Relaxed structures: FeNiSe

In FeNiSe, every Ni atom was replaced by Mg, Co or Pt. Each began in the structure of FeNiSe, and the atoms and the lattice relaxed within its symmetry.

FeNiSe (P-3m1), spin-polarized, relaxed in r2SCAN+D3(BJ) (VASP):
{"group": "P-3m1", "cell": {"a": 3.941, "c": 6.946}, "sites": [["Fe", "2d", "1/3", "2/3", 0.0656], ["Ni", "2c", 0, 0, 0.1819], ["Se", "2d", "1/3", "2/3", 0.7031]]}

FeMgSe (P-3m1), spin-polarized, relaxed in rev-vdW-DF2 (VASP):
{"group": "P-3m1", "cell": {"a": 4.129, "c": 8.109}, "sites": [["Fe", "2d", "1/3", "2/3", 0.9592], ["Mg", "2c", 0, 0, 0.2003], ["Se", "2d", "1/3", "2/3", 0.6723]]}

FeCoSe (P-3m1), spin-polarized, relaxed in rev-vdW-DF2 (VASP):
{"group": "P-3m1", "cell": {"a": 3.871, "c": 7.043}, "sites": [["Co", "2c", 0, 0, 0.171], ["Fe", "2d", "1/3", "2/3", 0.0637], ["Se", "2d", "1/3", "2/3", 0.6986]]}

FeCoSe (P-3m1), spin-polarized, relaxed in LDA (GPAW):
{"group": "P-3m1", "cell": {"a": 3.799, "c": 6.872}, "sites": [["Co", "2c", 0, 0, 0.1738], ["Fe", "2d", "1/3", "2/3", 0.0596], ["Se", "2d", "1/3", "2/3", 0.6985]]}

FePtSe (P-3m1), spin-polarized, relaxed in rev-vdW-DF2 (VASP):
{"group": "P-3m1", "cell": {"a": 4.008, "c": 7.492}, "sites": [["Fe", "2d", "1/3", "2/3", 0.9922], ["Pt", "2c", 0, 0, 0.1835], ["Se", "2d", "1/3", "2/3", 0.6713]]}

FePtSe (P-3m1), held on the lattice of FeNiSe, spin-polarized, relaxed in r2SCAN+D3(BJ) (VASP):
{"group": "P-3m1", "cell": {"a": 3.941, "c": 6.947}, "sites": [["Fe", "2d", "1/3", "2/3", 0.0462], ["Pt", "2c", 0, 0, 0.1981], ["Se", "2d", "1/3", "2/3", 0.6475]]}

FePtSe (P-3m1), held on the lattice of FeNiSe, spin-polarized, relaxed in rev-vdW-DF2 (VASP):
{"group": "P-3m1", "cell": {"a": 3.926, "c": 6.978}, "sites": [["Fe", "2d", "1/3", "2/3", 0.9961], ["Pt", "2c", 0, 0, 0.196], ["Se", "2d", "1/3", "2/3", 0.6505]]}

FePtSe (P-3m1), held on the lattice of FeNiSe, spin-polarized, relaxed in LDA (GPAW) (doubtful):
{"group": "P-3m1", "cell": {"a": 3.842, "c": 6.807}, "sites": [["Fe", "2d", "1/3", "2/3", 0.9964], ["Pt", "2c", 0, 0, 0.1979], ["Se", "2d", "1/3", "2/3", 0.6489]]}
